Relaxed structures: In2PAs

One point defect at a time was put into In2PAs: In-on-As antisite (site 3 of 3); In vacancy (site 3 of 6). The perfect cell has 24 atoms. Its lattice was held, and the atoms relaxed.

In2PAs (P1), relaxed in PBEsol (Quantum ESPRESSO):
24
Lattice="-2.4368 4.231 6.9029 2.4368 4.231 -6.9029 -10.9832 2.1155 -0.0063" pbc="T T T"
As -6.136 6.347 -6.05
In 1.214 2.115 -3.447
In -2.388 4.231 -3.441
In -6.156 6.347 -3.422
In 1.214 6.346 -3.447
P -7.353 4.231 -2.608
P 0.019 4.231 -2.593
As -3.661 6.346 -2.579
In -7.333 4.231 -0.061
In -7.333 8.462 -0.061
In -3.585 2.115 0.031
In -0.057 4.231 -0.027
In -3.585 6.346 0.031
P -1.195 2.115 0.882
As -4.872 4.231 0.853
As -8.573 6.347 0.853
P -1.195 6.346 0.882
As -4.872 8.462 0.853
In -4.825 4.231 3.462
In -8.593 6.347 3.481
P -9.79 4.231 4.295
P -2.418 4.231 4.31
As -6.098 6.346 4.324
In -2.494 4.231 6.876

A neutral In-on-As antisite (site 3 of 3) in In2PAs (P1), 24-atom cell, relaxed in PBEsol (Quantum ESPRESSO):
24
Lattice="-2.4368 4.231 6.9029 2.4368 4.231 -6.9029 -10.9832 2.1155 -0.0063" pbc="T T T"
In -9.758 4.223 -3.433
In -6.167 6.342 -3.433
In -2.286 4.233 -3.35
P -7.344 4.231 -2.598
As -3.663 6.336 -2.567
P 0.09 4.229 -2.522
In -7.476 8.497 -0.185
In -7.351 4.238 -0.058
In -3.554 2.17 0.018
In -10.986 6.317 0.022
In -3.48 6.273 0.047
As -8.621 2.139 0.84
In -4.998 8.434 0.822
P -1.204 2.123 0.865
As -4.89 4.235 0.869
P -1.124 6.321 0.907
As -8.544 6.362 0.865
In -1.255 2.118 3.421
In -4.829 4.226 3.481
In -8.592 6.359 3.48
P -9.83 4.24 4.199
P -2.424 4.227 4.309
As -6.095 6.355 4.318
In -2.526 4.242 6.87

A neutral In vacancy (site 3 of 6) in In2PAs (P1), 24-atom cell, relaxed in PBEsol (Quantum ESPRESSO):
23
Lattice="-2.4368 4.231 6.9029 2.4368 4.231 -6.9029 -10.9832 2.1155 -0.0063" pbc="T T T"
As -5.937 6.065 -6.128
In -2.378 4.237 -3.538
In -6.195 6.386 -3.477
In -9.749 4.236 -3.439
In -9.685 8.457 -3.431
P -7.33 4.238 -2.581
P 0.013 4.243 -2.599
As -3.683 6.331 -2.567
P -7.324 8.46 -2.465
In -7.418 4.232 0.003
In -0.005 4.252 -0.004
In -10.913 10.548 -0.002
In -3.614 2.008 0.084
In -3.668 6.459 0.078
As -5.259 8.481 0.747
As -4.875 4.225 0.838
As -8.441 6.599 0.78
P -1.157 2.089 0.879
P -1.221 6.369 0.882
In -8.636 6.312 3.44
In -4.821 4.233 3.478
P -2.398 4.219 4.317
As -6.116 6.366 4.335
